Relaxed structures: Nb3Au2

In Nb3Au2, one Au atom in 10 was replaced by Cr or Ru. All runs used one cell of 25 atoms, in which the atoms and the lattice relaxed.

Cr substituting for Au in Nb3Au2 (I4/mmm), 1 in 10, spin-polarized, relaxed in r2SCAN:
{"group": "I4", "cell": {"a": 7.588, "c": 15.326}, "sites": [["Au", "2a", 0, 0, 0.4001], ["Au", "8c", 0.0989, 0.7023, 0.9001], ["Au", "8c", 0.103, 0.6977, 0.2991], ["Cr", "2a", 0, 0, 0.8013], ["Nb", "2a", 0, 0, 0.0029], ["Nb", "2a", 0, 0, 0.201], ["Nb", "2a", 0, 0, 0.6009], ["Nb", "8c", 0.0988, 0.6995, 0.0999], ["Nb", "8c", 0.1005, 0.7014, 0.6997], ["Nb", "8c", 0.1015, 0.6998, 0.4996]]}

Cr substituting for Au in Nb3Au2 (I4/mmm), 1 in 10, spin-polarized, relaxed in PBEsol:
{"group": "I4", "cell": {"a": 7.516, "c": 15.184}, "sites": [["Au", "2a", 0, 0, 0.3992], ["Au", "8c", 0.0994, 0.7055, 0.8997], ["Au", "8c", 0.0997, 0.6967, 0.2996], ["Cr", "2a", 0, 0, 0.7968], ["Nb", "2a", 0, 0, 0.003], ["Nb", "2a", 0, 0, 0.2011], ["Nb", "2a", 0, 0, 0.599], ["Nb", "8c", 0.0982, 0.6992, 0.1004], ["Nb", "8c", 0.1, 0.706, 0.7009], ["Nb", "8c", 0.1001, 0.699, 0.4997]]}

Cr substituting for Au in Nb3Au2 (I4/mmm), 1 in 10, spin-polarized, relaxed in r2SCAN+rVV10:
{"group": "I4", "cell": {"a": 7.563, "c": 15.263}, "sites": [["Au", "2a", 0, 0, 0.3998], ["Au", "8c", 0.099, 0.7024, 0.8998], ["Au", "8c", 0.1026, 0.6978, 0.2994], ["Cr", "2a", 0, 0, 0.8014], ["Nb", "2a", 0, 0, 0.0025], ["Nb", "2a", 0, 0, 0.2012], ["Nb", "2a", 0, 0, 0.6008], ["Nb", "8c", 0.0988, 0.6995, 0.1], ["Nb", "8c", 0.1005, 0.7016, 0.7001], ["Nb", "8c", 0.1014, 0.6997, 0.4993]]}

Cr substituting for Au in Nb3Au2 (I4/mmm), 1 in 10, spin-polarized, relaxed in HSE06:
{"group": "I4", "cell": {"a": 7.557, "c": 15.337}, "sites": [["Au", "2a", 0, 0, 0.4002], ["Au", "8c", 0.0992, 0.7007, 0.9003], ["Au", "8c", 0.1035, 0.6983, 0.299], ["Cr", "2a", 0, 0, 0.8027], ["Nb", "2a", 0, 0, 0.0035], ["Nb", "2a", 0, 0, 0.2002], ["Nb", "2a", 0, 0, 0.601], ["Nb", "8c", 0.099, 0.6996, 0.0998], ["Nb", "8c", 0.1005, 0.7004, 0.6988], ["Nb", "8c", 0.102, 0.7, 0.5001]]}

Ru substituting for Au in Nb3Au2 (I4/mmm), 1 in 10, relaxed in r2SCAN:
{"group": "I4", "cell": {"a": 7.574, "c": 15.356}, "sites": [["Au", "2a", 0, 0, 0.3983], ["Au", "8c", 0.0949, 0.6964, 0.2995], ["Au", "8c", 0.1, 0.707, 0.901], ["Nb", "2a", 0, 0, 0.0016], ["Nb", "2a", 0, 0, 0.2017], ["Nb", "2a", 0, 0, 0.5933], ["Nb", "8c", 0.0976, 0.7131, 0.7041], ["Nb", "8c", 0.0984, 0.6998, 0.1007], ["Nb", "8c", 0.0985, 0.6987, 0.4997], ["Ru", "2a", 0, 0, 0.7851]]}

Ru substituting for Au in Nb3Au2 (I4/mmm), 1 in 10, relaxed in PBEsol:
{"group": "I4", "cell": {"a": 7.515, "c": 15.206}, "sites": [["Au", "2a", 0, 0, 0.3982], ["Au", "8c", 0.0955, 0.6965, 0.2997], ["Au", "8c", 0.1003, 0.7063, 0.9007], ["Nb", "2a", 0, 0, 0.0012], ["Nb", "2a", 0, 0, 0.2013], ["Nb", "2a", 0, 0, 0.594], ["Nb", "8c", 0.0978, 0.7124, 0.7036], ["Nb", "8c", 0.0984, 0.6996, 0.1007], ["Nb", "8c", 0.0987, 0.6987, 0.4998], ["Ru", "2a", 0, 0, 0.7872]]}

Ru substituting for Au in Nb3Au2 (I4/mmm), 1 in 10, relaxed in r2SCAN+rVV10:
{"group": "I4", "cell": {"a": 7.549, "c": 15.293}, "sites": [["Au", "2a", 0, 0, 0.3981], ["Au", "8c", 0.0952, 0.6964, 0.2998], ["Au", "8c", 0.1001, 0.7065, 0.9007], ["Nb", "2a", 0, 0, 0.001], ["Nb", "2a", 0, 0, 0.2019], ["Nb", "2a", 0, 0, 0.5936], ["Nb", "8c", 0.0977, 0.7127, 0.7042], ["Nb", "8c", 0.0983, 0.6998, 0.1007], ["Nb", "8c", 0.0986, 0.6988, 0.4994], ["Ru", "2a", 0, 0, 0.7861]]}

Ru substituting for Au in Nb3Au2 (I4/mmm), 1 in 10, relaxed in HSE06:
{"group": "I4", "cell": {"a": 7.541, "c": 15.357}, "sites": [["Au", "2a", 0, 0, 0.3979], ["Au", "8c", 0.0946, 0.6958, 0.2996], ["Au", "8c", 0.1002, 0.7076, 0.901], ["Nb", "2a", 0, 0, 0.0029], ["Nb", "2a", 0, 0, 0.2017], ["Nb", "2a", 0, 0, 0.5923], ["Nb", "8c", 0.0974, 0.7142, 0.704], ["Nb", "8c", 0.0979, 0.7, 0.1007], ["Nb", "8c", 0.0982, 0.6985, 0.5002], ["Ru", "2a", 0, 0, 0.7829]]}
